LaSc3Co4Te4 (P-43m)

This crystal was derived from ScCoTe (F-43m) by replacing 25% of the Sc by La in an ordered pattern.

We optimised the atoms and lattice with plane-wave PBE in VASP, keeping the symmetry.

Computing times, on virtual CPUs of a shared server
Method | k-points | One run
PBE (VASP) | 5×5×5 | 2.5 min on 1 CPU
One run is the wall time to compute the 12-atom cell from scratch, at fixed geometry with those k-points, plus any analysis of its bands, orbitals and charges, which differs between methods.

The properties listed below are for a state with no moment on Co. Spin-orbit coupling is left out of the properties listed below, though the crystal holds Te.

data_LaSc3Co4Te4
_symmetry_space_group_name_H-M 'P-43m'
_symmetry_Int_Tables_number 215
_cell_length_a 6.205
_cell_length_b 6.205
_cell_length_c 6.205
_cell_angle_alpha 90
_cell_angle_beta 90
_cell_angle_gamma 90
loop_
_atom_site_label
_atom_site_fract_x
_atom_site_fract_y
_atom_site_fract_z
La1 0 0 0
Sc1 0 0.5 0.5
Co1 0.2577 0.2577 0.2577
Te1 0.5 0.5 0.5
Te2 0 0 0.5

Its PBE energy of mixing from ScCoTe and LaCoTe in the F-43m structure is +56 meV/atom.

Band gap (eV): PBE gives 0.78
Formation energy (eV/atom): PBE gives −0.716
Volume per atom (Å³): PBE gives 19.91
Harmonic-mean electron mass (m_e): PBE gives 0.649

In PBE the gap is indirect; the conduction edge is mainly Co d.